Trigonal Hf2RhAl3 from first principles

This crystal was built from Hf2NiAl3 (R-3m) by replacing Ni by Rh.

How was it computed?
Our DFT code relaxed the cell in r2SCAN, with our DFT code's soft PAW datasets, plane waves to 500 eV, Gaussian smearing of 0.1 eV. A copy was also relaxed with PBEsol (our DFT code).

Computing times, on virtual CPUs of a shared AMD EPYC server
Method | k-points | One run
r2SCAN (our DFT code) | 9×9×9 | 46 s on 1 CPU
PBEsol (our DFT code) | 9×9×9 | 30 s on 1 CPU
SCAN (VASP) | 9×9×9 | not given
OFR2 (VASP) | 9×9×9 | not given
HSE06 (our DFT code) | 7×7×7 | 44 s on 4 CPUs
M06-SX (VASP) | 8×8×8 | not given
PBEsol+DMFT (w2dynamics) | 10×10×10 | not given
One run is the wall time to compute the 6-atom cell from scratch, at fixed geometry with those k-points, plus any analysis of its bands, orbitals and charges, which differs between methods. M06-SX (VASP) takes its exact exchange from every second k-point along each axis. DMFT's k-points and times are for primitive cells, which can have fewer atoms, and one run covers its bands and all the iterations of its loop.

The plasma energy is the unscreened one, from the bands' slopes on the Fermi surface, which was sampled on a fine grid of its own, and not on the k-mesh. It is not the plasmon's energy, which is shifted by transitions between bands. Among metals that have been measured, Drude fits to optical data mostly come within 10% of such values for simple and noble metals. They are up to about 40% lower for transition metals and their compounds, and lower still for strongly correlated ones. The mean over directions is a root mean square. Spin-orbit coupling can matter with Hf: in tests on metals with 5d elements, it lowered the plasma energy by 5% typically and 17% at most. The resistivity is only the part that phonons cause in a perfect, ordered crystal, by the Boltzmann equation with harmonic phonons and no thermal expansion. In tests, half of 74 compounds measured 1.1 to 2 times r2SCAN's value, or 1.2 to 2.1 times PBEsol's, in part from their defects. A quarter measured more, carbides often several times as much, and a few about a third less than was computed. Spin-orbit coupling is left out, and can matter with Hf: in tests with Ta, W, Re, Ir and Pt, leaving it out put the resistivity 4 to 36% low. The mean over directions is the inverse of the mean conductivity, and is near a polycrystal's value.

Where are the atoms?
The crystal is trigonal (R-3m). Its primitive cell in POSCAR format:
Hf2RhAl3
1.0
2.626 1.5161 4.1811
-2.626 1.5161 4.1811
0 -3.0323 4.1811
Al Rh Hf
3 1 2
Direct
0 0 0.5
0.5 0 0
0 0.5 0
0 0 0
0.3724 0.3724 0.3724
0.6276 0.6276 0.6276

What does the calculation predict?
Method | Formation energy (eV/atom) | Volume per atom (Å³) | Resistivity from phonons at 300 K (mean over directions), in μΩ cm | Drude plasma energy (mean over directions), in eV
r2SCAN | −0.745 | 16.65 | 26.8 | 4.06
PBEsol | −0.675 | 16.44 | 35.9 | 3.79

It has no band gap in r2SCAN. It has none in HSE06 or M06-SX either. Dynamical mean-field theory (PBEsol+DMFT in w2dynamics; U = 4.5 eV and J = 0.67 eV on Rh d) describes the paramagnet at 600 K. Such results depend on U and J. The paramagnet is a Fermi liquid. It has a mass enhancement of 1.0 and no large unscreened d moment.

What is known of its stability?
At 0 K, r2SCAN finds no imaginary vibration in a supercell of 48 atoms.